Crystal record: YSc3In3N7 (R3m)

The starting structure is that of ScN (Fm-3m), with 3/7 of the Sc replaced by In and 1/7 of the Sc replaced by Y in one ordered arrangement.

We optimised the atoms and lattice with plane-wave PBEsol in VASP, keeping the symmetry. We then ran r2SCAN (VASP) on the result. For comparison we relaxed it with the machine-learned potential PET-OMAD-S.

Computing times, on virtual CPUs of a shared server
Method | k-points | One run
PBEsol (VASP) | 8×8×8 | 2.7 min on 6 CPUs
r2SCAN (VASP) | 8×8×8 | 11 min on 8 CPUs
PET-OMAD-S | n/a | under 1 s on 1 CPU
One run is the wall time to compute the 14-atom cell from scratch, at fixed geometry with those k-points, plus any analysis of its bands, orbitals and charges, which differs between methods.

The crystal is trigonal (R3m). Its primitive cell in POSCAR format:
YSc3In3N7
1.0
-3.2741 0 0
1.637 -2.8354 0
1.637 0.9451 18.4227
N Sc Y In
7 3 1 3
Direct
0.2869 0.6435 0.9304
0.8557 0.9278 0.7835
0.4244 0.2122 0.6367
0.0007 0.5004 0.5011
0.577 0.7885 0.3655
0.1457 0.0729 0.2186
0.7107 0.3554 0.0661
0.9973 0.9987 0.996
0.7133 0.8567 0.57
0.2875 0.1437 0.4312
0.4291 0.7145 0.1436
0.5709 0.2855 0.8564
0.1399 0.5699 0.7098
0.8609 0.4304 0.2913

Property | PBEsol | PET-OMAD-S | r2SCAN
Band gap (eV) | 0.96 | n/a | 1.45
Formation energy (eV/atom) | −1.074 | −1.069 | n/a
Volume per atom (Å³) | 12.22 | 12.19 | n/a
Bulk modulus (GPa) | n/a | 181 | n/a
Harmonic-mean electron mass (m_e) | 0.437 | n/a | 0.491
Harmonic-mean hole mass (m_e) | 0.41 | n/a | 0.44

In PBEsol the gap is indirect; the valence edge is mainly N p; the conduction edge is mainly Sc d and Y d.

At 0 K, PET-OMAD-S finds no imaginary vibration in a supercell of 56 atoms.